Relaxed structures: PbSnTe2

One point defect at a time was put into PbSnTe2: Pb-on-Te antisite; Pb interstitial. The perfect cell has 28 atoms. Its lattice was held, and the atoms relaxed.

A neutral Pb-on-Te antisite in PbSnTe2 (R-3m), 28-atom cell, relaxed in PBEsol (VASP):
{"group": "R3", "cell": {"a": 11.908, "c": 22.085}, "sites": [["Pb", "3a", 0, 0, 0.7537], ["Pb", "3a", 0, 0, 0.9997], ["Pb", "9b", 0.0438, 0.2315, 0.6651], ["Pb", "9b", 0.1428, 0.7144, 0.001], ["Sn", "3a", 0, 0, 0.4988], ["Sn", "9b", 0.0495, 0.2379, 0.1662], ["Sn", "9b", 0.1448, 0.7091, 0.4995], ["Te", "3a", 0, 0, 0.2483], ["Te", "9b", 0.0462, 0.2386, 0.9151], ["Te", "9b", 0.0484, 0.2388, 0.4201], ["Te", "9b", 0.1385, 0.7106, 0.246], ["Te", "9b", 0.1438, 0.7157, 0.7535]]}

A neutral Pb interstitial in PbSnTe2 (R-3m), 28-atom cell, relaxed in PBEsol (VASP):
29
Lattice="4.5008 5.1971 7.3616 -2.2504 6.4964 -7.3616 -6.7512 1.2993 7.3616" pbc="T T T"
Te -1.947 6.236 -1.989
Pb -2.252 3.793 -0.061
Pb -0.053 7.892 -0.063
Pb -4.441 7.303 0.087
Te -2.171 1.179 1.619
Te -6.57 8.663 1.705
Te 2.305 8.971 1.849
Te -2.395 9.065 1.791
Te -4.426 4.844 1.948
Te -0.236 5.48 1.892
Sn 0.564 2.875 3.097
Sn -6.652 6.261 3.601
Pb -0.025 10.248 3.588
Sn 2.185 6.484 3.663
Sn -2.4 6.553 3.738
Sn -4.577 10.186 3.722
Sn -4.681 2.295 3.757
Sn -1.703 1.817 4.511
Te -6.731 3.711 5.448
Te 2.156 3.893 5.384
Te -0.019 7.728 5.445
Te -2.366 11.361 5.453
Te -4.631 7.687 5.554
Te -2.504 4.333 5.703
Pb -4.454 12.816 7.297
Pb -0.073 5.133 7.367
Pb -2.292 8.846 7.402
Pb -4.789 5.124 7.582
Te -2.335 6.316 9.333
